Relaxed structures: Al3B5N8

Hydrostatic pressure was applied to Al3B5N8. The atoms and the lattice relaxed at each pressure.

Al3B5N8 (P3m1), at 0.5 GPa, relaxed in PBE+D3(BJ) (VASP):
{"group": "P3m1", "cell": {"a": 2.616, "c": 25.902}, "sites": [["Al", "1a", 0, 0, 0.16], ["Al", "1a", 0, 0, 0.825], ["Al", "1a", 0, 0, 0.9216], ["B", "1a", 0, 0, 0.054], ["B", "1a", 0, 0, 0.3028], ["B", "1a", 0, 0, 0.4302], ["B", "1a", 0, 0, 0.557], ["B", "1a", 0, 0, 0.686], ["N", "1b", "1/3", "2/3", 0.1905], ["N", "1b", "1/3", "2/3", 0.4305], ["N", "1b", "1/3", "2/3", 0.6861], ["N", "1b", "1/3", "2/3", 0.9656], ["N", "1c", "2/3", "1/3", 0.0601], ["N", "1c", "2/3", "1/3", 0.3033], ["N", "1c", "2/3", "1/3", 0.5573], ["N", "1c", "2/3", "1/3", 0.8701]]}

Al3B5N8 (P3m1), at 1 GPa, relaxed in PBE+D3(BJ) (VASP):
{"group": "P3m1", "cell": {"a": 2.614, "c": 25.62}, "sites": [["Al", "1a", 0, 0, 0.1605], ["Al", "1a", 0, 0, 0.8239], ["Al", "1a", 0, 0, 0.9215], ["B", "1a", 0, 0, 0.0541], ["B", "1a", 0, 0, 0.3036], ["B", "1a", 0, 0, 0.4302], ["B", "1a", 0, 0, 0.5567], ["B", "1a", 0, 0, 0.6849], ["N", "1b", "1/3", "2/3", 0.1916], ["N", "1b", "1/3", "2/3", 0.4305], ["N", "1b", "1/3", "2/3", 0.6849], ["N", "1b", "1/3", "2/3", 0.966], ["N", "1c", "2/3", "1/3", 0.0606], ["N", "1c", "2/3", "1/3", 0.3042], ["N", "1c", "2/3", "1/3", 0.557], ["N", "1c", "2/3", "1/3", 0.8696]]}

Al3B5N8 (P3m1), at 2 GPa, relaxed in PBE+D3(BJ) (VASP):
{"group": "P3m1", "cell": {"a": 2.61, "c": 25.137}, "sites": [["Al", "1a", 0, 0, 0.1599], ["Al", "1a", 0, 0, 0.8224], ["Al", "1a", 0, 0, 0.9218], ["B", "1a", 0, 0, 0.0534], ["B", "1a", 0, 0, 0.3043], ["B", "1a", 0, 0, 0.4306], ["B", "1a", 0, 0, 0.5567], ["B", "1a", 0, 0, 0.6841], ["N", "1b", "1/3", "2/3", 0.1923], ["N", "1b", "1/3", "2/3", 0.4309], ["N", "1b", "1/3", "2/3", 0.6841], ["N", "1b", "1/3", "2/3", 0.9671], ["N", "1c", "2/3", "1/3", 0.0613], ["N", "1c", "2/3", "1/3", 0.3049], ["N", "1c", "2/3", "1/3", 0.5571], ["N", "1c", "2/3", "1/3", 0.8691]]}
